Relaxed structures: MnPd

A uniaxial stress strained MnPd along [001]. Positive strain is tensile. The atoms and the rest of the lattice relaxed, so that the only stress is the imposed one.

MnPd (P4/mmm), spin-polarized, relaxed in rSCAN (VASP):
{"group": "P4/mmm", "cell": {"a": 2.889, "c": 3.556}, "sites": [["Mn", "1a", 0, 0, 0], ["Pd", "1d", 0.5, 0.5, 0.5]]}

MnPd (P4/mmm), spin-polarized, relaxed in HSEsol (our DFT code):
{"group": "P4/mmm", "cell": {"a": 2.917, "c": 3.511}, "sites": [["Mn", "1a", 0, 0, 0], ["Pd", "1d", 0.5, 0.5, 0.5]]}

MnPd (P4/mmm), +1% uniaxial strain along [001], spin-polarized, relaxed in r2SCAN (our DFT code):
{"group": "P4/mmm", "cell": {"a": 2.879, "c": 3.594}, "sites": [["Mn", "1a", 0, 0, 0], ["Pd", "1d", 0.5, 0.5, 0.5]]}

MnPd (P4/mmm), +1% uniaxial strain along [001], spin-polarized, relaxed in PBEsol (our DFT code):
{"group": "P4/mmm", "cell": {"a": 2.76, "c": 3.666}, "sites": [["Mn", "1a", 0, 0, 0], ["Pd", "1d", 0.5, 0.5, 0.5]]}

MnPd (P4/mmm), +1% uniaxial strain along [001], spin-polarized, relaxed in rSCAN (VASP):
{"group": "P4/mmm", "cell": {"a": 2.874, "c": 3.595}, "sites": [["Mn", "1a", 0, 0, 0], ["Pd", "1d", 0.5, 0.5, 0.5]]}

MnPd (P4/mmm), +1% uniaxial strain along [001], spin-polarized, relaxed in HSE06 (our DFT code):
{"group": "P4/mmm", "cell": {"a": 2.947, "c": 3.574}, "sites": [["Mn", "1a", 0, 0, 0], ["Pd", "1d", 0.5, 0.5, 0.5]]}

MnPd (P4/mmm), +2% uniaxial strain along [001], spin-polarized, relaxed in r2SCAN (our DFT code):
{"group": "P4/mmm", "cell": {"a": 2.867, "c": 3.63}, "sites": [["Mn", "1a", 0, 0, 0], ["Pd", "1d", 0.5, 0.5, 0.5]]}

MnPd (P4/mmm), +2% uniaxial strain along [001], spin-polarized, relaxed in PBEsol (our DFT code):
{"group": "P4/mmm", "cell": {"a": 2.749, "c": 3.702}, "sites": [["Mn", "1a", 0, 0, 0], ["Pd", "1d", 0.5, 0.5, 0.5]]}

MnPd (P4/mmm), +2% uniaxial strain along [001], spin-polarized, relaxed in rSCAN (VASP):
{"group": "P4/mmm", "cell": {"a": 2.862, "c": 3.631}, "sites": [["Mn", "1a", 0, 0, 0], ["Pd", "1d", 0.5, 0.5, 0.5]]}

MnPd (P4/mmm), +2% uniaxial strain along [001], spin-polarized, relaxed in HSE06 (our DFT code):
{"group": "P4/mmm", "cell": {"a": 2.936, "c": 3.609}, "sites": [["Mn", "1a", 0, 0, 0], ["Pd", "1d", 0.5, 0.5, 0.5]]}

MnPd (P4/mmm), +3% uniaxial strain along [001], spin-polarized, relaxed in r2SCAN (our DFT code):
{"group": "P4/mmm", "cell": {"a": 2.855, "c": 3.665}, "sites": [["Mn", "1a", 0, 0, 0], ["Pd", "1d", 0.5, 0.5, 0.5]]}

MnPd (P4/mmm), +3% uniaxial strain along [001], spin-polarized, relaxed in PBEsol (our DFT code):
{"group": "P4/mmm", "cell": {"a": 2.738, "c": 3.738}, "sites": [["Mn", "1a", 0, 0, 0], ["Pd", "1d", 0.5, 0.5, 0.5]]}

MnPd (P4/mmm), +3% uniaxial strain along [001], spin-polarized, relaxed in rSCAN (VASP):
{"group": "P4/mmm", "cell": {"a": 2.85, "c": 3.667}, "sites": [["Mn", "1a", 0, 0, 0], ["Pd", "1d", 0.5, 0.5, 0.5]]}

MnPd (P4/mmm), +3% uniaxial strain along [001], spin-polarized, relaxed in HSEsol (our DFT code):
{"group": "P4/mmm", "cell": {"a": 2.882, "c": 3.618}, "sites": [["Mn", "1a", 0, 0, 0], ["Pd", "1d", 0.5, 0.5, 0.5]]}

MnPd (P4/mmm), +3% uniaxial strain along [001], spin-polarized, relaxed in HSE06 (our DFT code):
{"group": "P4/mmm", "cell": {"a": 2.925, "c": 3.644}, "sites": [["Mn", "1a", 0, 0, 0], ["Pd", "1d", 0.5, 0.5, 0.5]]}

MnPd (P4/mmm), +3% uniaxial strain along [001], other dimensions held, spin-polarized, relaxed in r2SCAN (our DFT code):
{"group": "P4/mmm", "cell": {"a": 2.892, "c": 3.665}, "sites": [["Mn", "1a", 0, 0, 0], ["Pd", "1d", 0.5, 0.5, 0.5]]}

MnPd (P4/mmm), +3% uniaxial strain along [001], other dimensions held, spin-polarized, relaxed in PBEsol (our DFT code):
{"group": "P4/mmm", "cell": {"a": 2.771, "c": 3.738}, "sites": [["Mn", "1a", 0, 0, 0], ["Pd", "1d", 0.5, 0.5, 0.5]]}

MnPd (P4/mmm), +3% uniaxial strain along [001], other dimensions held, spin-polarized, relaxed in rSCAN (VASP):
{"group": "P4/mmm", "cell": {"a": 2.888, "c": 3.667}, "sites": [["Mn", "1a", 0, 0, 0], ["Pd", "1d", 0.5, 0.5, 0.5]]}

MnPd (P4/mmm), +3% uniaxial strain along [001], other dimensions held, spin-polarized, relaxed in HSE06 (our DFT code):
{"group": "P4/mmm", "cell": {"a": 2.958, "c": 3.644}, "sites": [["Mn", "1a", 0, 0, 0], ["Pd", "1d", 0.5, 0.5, 0.5]]}
